Magnetic moments of Rb2NiV2O7 (P21212)

The starting structure is that of K2CoV2O7 (P-421m), with Co replaced by Ni, and K replaced by Rb.

VASP relaxed the atoms and the lattice in PBE+U, with PBE PAW potentials (O, V_pv, Ni_pv, Rb_sv), a 520 eV cutoff, Gaussian smearing of 0.05 eV, U = 3.25 eV on V d, U = 6.2 eV on Ni d and 3×3×4 k-points along the computed cell's own vectors. r2SCAN was run once at that geometry, with no U, from the same starting spins. The spins are collinear and spin–orbit coupling is left out, so no moment has an orbital part. An atom's moment is the part within a sphere round it, so the atoms' moments needn't add up to the cell's. In a test, such moments on V to Ni lay typically 0.2 to 0.4 μB from measured ordered moments. In a test, a search of spin orders like the one below ended with antiparallel spins for three in four known antiferromagnets, and with parallel ones for seven in eight ferromagnets.

Computing times, on virtual CPUs of a shared server
Method | k-points | Work | Runs | Total CPU time
PBE+U (VASP) | 3×3×4 | 1 cell of 24 atoms, relaxed | 28 | 28 h
r2SCAN (VASP) | 3×3×4 | 1 cell of 24 atoms, fixed geometry | 1 | 2 h
A total includes any relaxation, mostly from another method's geometry, and further runs for band edges, spin states, other properties or references, whose cells and meshes can differ.

The PBE+U formation energy is against the pure elements, each relaxed by the same method but with no U on V or Ni. It includes the fitted corrections of Wang et al. (2021) that the Materials Project uses: −0.687 eV for each O, −1.700 eV for each V and −2.541 eV for each Ni. In a test on known compounds, such values lay typically 0.05 eV per atom from measured enthalpies, and over 0.18 in one case of ten. It doesn't show whether the crystal is stable against other compounds.

Property | Method and value
Net spin moment of the 24-atom cell | PBE+U gives 4.00 μB, r2SCAN gives 3.99 μB
Formation energy | PBE+U gives −2.225 eV/atom
Volume | PBE+U gives 18.66 Å³ per atom

In PBE+U the state given has parallel spins, and a gap at the computed k-points. Its spins started with sizes of 3 μB on V and 1 μB on Ni. The crystal was first relaxed from a start with parallel spins, and one other pattern of signs was then tried at that geometry. The first state was taken further. The other had antiparallel spins that cancel, and lay 32 meV per atom of Ni above it. An order that wasn't tried may lie lower. While the symmetry was kept, the lowest of these states had partly filled d levels and no gap. So it was relaxed again with no symmetry, which lets the d orbitals fill otherwise. That lowered it by 104 meV per atom, and gave the structure and values here. The orders weren't compared again. Any distortions of under 0.02 Å were then averaged out. The crystal started in the space group P-421m and ended in P21212. That change may belong to this one state at 0 K, and need not be seen in a sample.

The crystal is orthorhombic, P21212 (No. 18), with a = 8.569 Å, b = 8.788 Å, c = 5.947 Å. These and the sites are of the conventional cell, and the computed one has 24 atoms.

Element | Site | Position | Spin moment in PBE+U (μB) | Spin moment in r2SCAN (μB)
O | 2b | 1/2, 0, 0.1399 | 0.00 | 0.00
O | 4c | 0.1519, 0.3648, 0.2443 | 0.01 | 0.02
O | 4c | 0.5931, 0.3137, 0.1461 | 0.02 | 0.04
O | 4c | 0.8242, 0.0836, 0.1547 | 0.03 | 0.06
V | 4c | 0.6458, 0.1365, 0.0381 | 0.02 | 0.00
Ni | 2a | 0, 0, 0.9799 | 1.79 | 1.67
Rb | 4c | 0.3415, 0.1655, 0.5104 | 0.00 | 0.00